Relaxed structures: Ba2Pt3AuGa4

In Ba2Pt3AuGa4, one Pt atom in 12 (4-fold site) was replaced by Al, Pd or Ir. All runs used one cell of 40 atoms, in which the atoms and the lattice relaxed.

Ba2Pt3AuGa4 (P-4m2), relaxed in r2SCAN:
{"group": "P-4m2", "cell": {"a": 4.566, "c": 10.293}, "sites": [["Au", "1b", 0.5, 0.5, 0], ["Ba", "2g", 0, 0.5, 0.249], ["Ga", "1c", 0.5, 0.5, 0.5], ["Ga", "1d", 0, 0, 0.5], ["Ga", "2g", 0, 0.5, 0.878], ["Pt", "1a", 0, 0, 0], ["Pt", "2g", 0, 0.5, 0.6217]]}

Ba2Pt3AuGa4 (P-4m2), relaxed in PBEsol:
{"group": "P-4m2", "cell": {"a": 4.517, "c": 10.232}, "sites": [["Au", "1b", 0.5, 0.5, 0], ["Ba", "2g", 0, 0.5, 0.2491], ["Ga", "1c", 0.5, 0.5, 0.5], ["Ga", "1d", 0, 0, 0.5], ["Ga", "2g", 0, 0.5, 0.8761], ["Pt", "1a", 0, 0, 0], ["Pt", "2g", 0, 0.5, 0.6227]]}

Ba2Pt3AuGa4 (P-4m2), relaxed in HSE06:
{"group": "P-4m2", "cell": {"a": 4.595, "c": 10.22}, "sites": [["Au", "1b", 0.5, 0.5, 0], ["Ba", "2g", 0, 0.5, 0.2486], ["Ga", "1c", 0.5, 0.5, 0.5], ["Ga", "1d", 0, 0, 0.5], ["Ga", "2g", 0, 0.5, 0.878], ["Pt", "1a", 0, 0, 0], ["Pt", "2g", 0, 0.5, 0.6217]]}

Al substituting for Pt (4-fold site) in Ba2Pt3AuGa4 (P-4m2), 1 in 12, relaxed in r2SCAN:
{"group": "I-4m2", "cell": {"a": 9.061, "c": 21.027}, "sites": [["Al", "2a", 0, 0, 0], ["Au", "8g", 0.2406, 0.2406, 0], ["Ba", "8i", 0, 0.2432, 0.6249], ["Ba", "8i", 0, 0.2534, 0.1267], ["Ga", "2c", 0, 0.5, 0.25], ["Ga", "2d", 0, 0.5, 0.75], ["Ga", "4e", 0, 0, 0.2495], ["Ga", "8h", 0.2499, 0.2501, 0.25], ["Ga", "8i", 0, 0.2524, 0.4422], ["Ga", "8i", 0, 0.2554, 0.932], ["Pt", "2b", 0, 0, 0.5], ["Pt", "4f", 0, 0.5, 0.5029], ["Pt", "8i", 0, 0.2508, 0.8091], ["Pt", "8i", 0, 0.2514, 0.311]]}

Al substituting for Pt (4-fold site) in Ba2Pt3AuGa4 (P-4m2), 1 in 12, relaxed in PBEsol:
{"group": "I-4m2", "cell": {"a": 8.97, "c": 20.842}, "sites": [["Al", "2a", 0, 0, 0], ["Au", "8g", 0.2432, 0.2432, 0], ["Ba", "8i", 0, 0.2443, 0.625], ["Ba", "8i", 0, 0.2522, 0.1268], ["Ga", "2c", 0, 0.5, 0.25], ["Ga", "2d", 0, 0.5, 0.75], ["Ga", "4e", 0, 0, 0.2501], ["Ga", "8h", 0.2494, 0.2506, 0.25], ["Ga", "8i", 0, 0.2519, 0.4399], ["Ga", "8i", 0, 0.2561, 0.932], ["Pt", "2b", 0, 0, 0.5], ["Pt", "4f", 0, 0.5, 0.502], ["Pt", "8i", 0, 0.2504, 0.8096], ["Pt", "8i", 0, 0.2515, 0.3123]]}

Al substituting for Pt (4-fold site) in Ba2Pt3AuGa4 (P-4m2), 1 in 12, relaxed in HSE06:
{"group": "I-4m2", "cell": {"a": 9.092, "c": 20.981}, "sites": [["Al", "2a", 0, 0, 0], ["Au", "8g", 0.2419, 0.2419, 0], ["Ba", "8i", 0, 0.2433, 0.6249], ["Ba", "8i", 0, 0.2523, 0.1265], ["Ga", "2c", 0, 0.5, 0.25], ["Ga", "2d", 0, 0.5, 0.75], ["Ga", "4e", 0, 0, 0.2494], ["Ga", "8h", 0.2496, 0.2504, 0.25], ["Ga", "8i", 0, 0.2526, 0.4418], ["Ga", "8i", 0, 0.2556, 0.9319], ["Pt", "2b", 0, 0, 0.5], ["Pt", "4f", 0, 0.5, 0.5027], ["Pt", "8i", 0, 0.2509, 0.8088], ["Pt", "8i", 0, 0.2518, 0.3114]]}

Pd substituting for Pt (4-fold site) in Ba2Pt3AuGa4 (P-4m2), 1 in 12, relaxed in r2SCAN:
{"group": "I-4m2", "cell": {"a": 9.139, "c": 20.572}, "sites": [["Au", "8g", 0.246, 0.246, 0], ["Ba", "8i", 0, 0.2479, 0.6244], ["Ba", "8i", 0, 0.2506, 0.1247], ["Ga", "2c", 0, 0.5, 0.25], ["Ga", "2d", 0, 0.5, 0.75], ["Ga", "4e", 0, 0, 0.2497], ["Ga", "8h", 0.25, 0.25, 0.75], ["Ga", "8i", 0, 0.2499, 0.4401], ["Ga", "8i", 0, 0.2528, 0.9377], ["Pd", "2a", 0, 0, 0], ["Pt", "2b", 0, 0, 0.5], ["Pt", "4f", 0, 0.5, 0.5005], ["Pt", "8i", 0, 0.2501, 0.8106], ["Pt", "8i", 0, 0.2504, 0.311]]}

Pd substituting for Pt (4-fold site) in Ba2Pt3AuGa4 (P-4m2), 1 in 12, relaxed in PBEsol:
{"group": "I-4m2", "cell": {"a": 9.037, "c": 20.456}, "sites": [["Au", "8g", 0.2472, 0.2472, 0], ["Ba", "8i", 0, 0.2486, 0.6245], ["Ba", "8i", 0, 0.2505, 0.1247], ["Ga", "2c", 0, 0.5, 0.25], ["Ga", "2d", 0, 0.5, 0.75], ["Ga", "4e", 0, 0, 0.2498], ["Ga", "8h", 0.25, 0.25, 0.75], ["Ga", "8i", 0, 0.25, 0.4388], ["Ga", "8i", 0, 0.2518, 0.9373], ["Pd", "2a", 0, 0, 0], ["Pt", "2b", 0, 0, 0.5], ["Pt", "4f", 0, 0.5, 0.5002], ["Pt", "8i", 0, 0.25, 0.8112], ["Pt", "8i", 0, 0.2502, 0.3115]]}

Pd substituting for Pt (4-fold site) in Ba2Pt3AuGa4 (P-4m2), 1 in 12, relaxed in HSE06:
{"group": "I-4m2", "cell": {"a": 9.28, "c": 20.073}, "sites": [["Au", "8g", 0.2463, 0.2463, 0], ["Ba", "8i", 0, 0.2481, 0.6237], ["Ba", "8i", 0, 0.2503, 0.1239], ["Ga", "2c", 0, 0.5, 0.25], ["Ga", "2d", 0, 0.5, 0.75], ["Ga", "4e", 0, 0, 0.2496], ["Ga", "8h", 0.2499, 0.2501, 0.25], ["Ga", "8i", 0, 0.2498, 0.4395], ["Ga", "8i", 0, 0.2534, 0.9373], ["Pd", "2a", 0, 0, 0], ["Pt", "2b", 0, 0, 0.5], ["Pt", "4f", 0, 0.5, 0.5001], ["Pt", "8i", 0, 0.25, 0.809], ["Pt", "8i", 0, 0.2505, 0.3098]]}

Ir substituting for Pt (4-fold site) in Ba2Pt3AuGa4 (P-4m2), 1 in 12, relaxed in r2SCAN:
{"group": "I-4m2", "cell": {"a": 9.089, "c": 20.717}, "sites": [["Au", "8g", 0.2465, 0.2465, 0], ["Ba", "8i", 0, 0.2506, 0.1247], ["Ba", "8i", 0, 0.2512, 0.6242], ["Ga", "2c", 0, 0.5, 0.25], ["Ga", "2d", 0, 0.5, 0.75], ["Ga", "4e", 0, 0, 0.2508], ["Ga", "8h", 0.2494, 0.2506, 0.25], ["Ga", "8i", 0, 0.245, 0.9381], ["Ga", "8i", 0, 0.25, 0.4401], ["Ir", "2a", 0, 0, 0], ["Pt", "2b", 0, 0, 0.5], ["Pt", "4f", 0, 0.5, 0.5011], ["Pt", "8i", 0, 0.2496, 0.8105], ["Pt", "8i", 0, 0.2501, 0.3117]]}

Ir substituting for Pt (4-fold site) in Ba2Pt3AuGa4 (P-4m2), 1 in 12, relaxed in PBEsol:
{"group": "I-4m2", "cell": {"a": 8.986, "c": 20.611}, "sites": [["Au", "8g", 0.2469, 0.2469, 0], ["Ba", "8i", 0, 0.25, 0.1247], ["Ba", "8i", 0, 0.251, 0.6244], ["Ga", "2c", 0, 0.5, 0.25], ["Ga", "2d", 0, 0.5, 0.75], ["Ga", "4e", 0, 0, 0.2508], ["Ga", "8h", 0.2493, 0.2507, 0.25], ["Ga", "8i", 0, 0.2459, 0.9371], ["Ga", "8i", 0, 0.2503, 0.4389], ["Ir", "2a", 0, 0, 0], ["Pt", "2b", 0, 0, 0.5], ["Pt", "4f", 0, 0.5, 0.5011], ["Pt", "8i", 0, 0.2496, 0.811], ["Pt", "8i", 0, 0.2502, 0.3124]]}

Ir substituting for Pt (4-fold site) in Ba2Pt3AuGa4 (P-4m2), 1 in 12, relaxed in HSE06:
{"group": "I-4m2", "cell": {"a": 9.133, "c": 20.619}, "sites": [["Au", "8g", 0.2453, 0.2453, 0], ["Ba", "8i", 0, 0.2509, 0.1244], ["Ba", "8i", 0, 0.2515, 0.6239], ["Ga", "2c", 0, 0.5, 0.25], ["Ga", "2d", 0, 0.5, 0.75], ["Ga", "4e", 0, 0, 0.251], ["Ga", "8h", 0.249, 0.251, 0.25], ["Ga", "8i", 0, 0.2441, 0.938], ["Ga", "8i", 0, 0.2496, 0.4409], ["Ir", "2a", 0, 0, 0], ["Pt", "2b", 0, 0, 0.5], ["Pt", "4f", 0, 0.5, 0.5015], ["Pt", "8i", 0, 0.2495, 0.8104], ["Pt", "8i", 0, 0.2501, 0.3122]]}
